Mg2Cd2ZnSe5 (Imm2)

Mg2Cd2ZnSe5 was modelled from Mg2Cd2ZnS5 (Imm2; itself made from CdS by substitution) by replacing S by Se.

Method
r2SCAN: meta-GGA DFT (our DFT code), gave the structure
HSE06: hybrid DFT (VASP), at the r2SCAN geometry

Computing times, on virtual CPUs of a shared Intel Xeon server
Method | k-points | One run
r2SCAN (our DFT code) | 6×6×6 | 3.1 min on 1 CPU
HLE17 (VASP) | 6×6×6 | not given
M06-SX (VASP) | 4×4×4 | not given
HSE06 (VASP) | 4×4×4 | not given
One run is the wall time to compute the 10-atom cell from scratch, at fixed geometry with those k-points, plus any analysis of its bands, orbitals and charges, which differs between methods.

For the thermal conductivity, force constants were fitted to randomly displaced supercells, with k-meshes of their own, for the phonons' Boltzmann equation with three-phonon, four-phonon and isotope scattering. The crystal is perfect, ordered and at its 0 K volume, and conduction and scattering by electrons are left out. With r2SCAN or PBEsol, half of about 90 measured crystals came within a fifth and nine in ten within a factor of 2, not counting the softest and most anharmonic, for which no value is given. A random alloy can conduct several times less than an ordered one, and tens of times less if its masses differ widely. A learned potential lacks long-range dipole forces, and is typically 10 to 25% from DFT.

Structure
The crystal is orthorhombic (Imm2). Its primitive cell in fractional coordinates:
a, b, c = 4.214, 4.21, 15.242 Å; α, β, γ = 97.94°, 82.05°, 90°
Mg 0.9956 0.0044 0.0088
Mg 0.201 0.799 0.5979
Se 0.1518 0.3482 0.6964
Se 0.7501 0.7499 0.4997
Se 0.3572 0.1428 0.2855
Se 0.946 0.554 0.1079
Se 0.5446 0.9554 0.9108
Zn 0.4015 0.5985 0.197
Cd 0.5983 0.4017 0.8034
Cd 0.8038 0.1962 0.3924

Stability
At 0 K, r2SCAN finds no imaginary vibration at the zone centre.

Properties
Property | r2SCAN | HSE06
Band gap (eV) | 1.91 | 2.37
Formation energy (eV/atom) | −1.051 | n/a
Volume per atom (Å³) | 26.52 | n/a
Mean lattice thermal conductivity at 300 K (W/(m K)) | 5.96 | n/a

In r2SCAN the gap is direct; the valence edge is mainly Se p; the conduction edge is mainly Cd s, Se s and Mg s. PBEsol in our DFT code disagrees on the band gap, giving 1.29 eV. OptB86b-vdW in the program VASP disagrees on the band gap, giving 1.30 eV.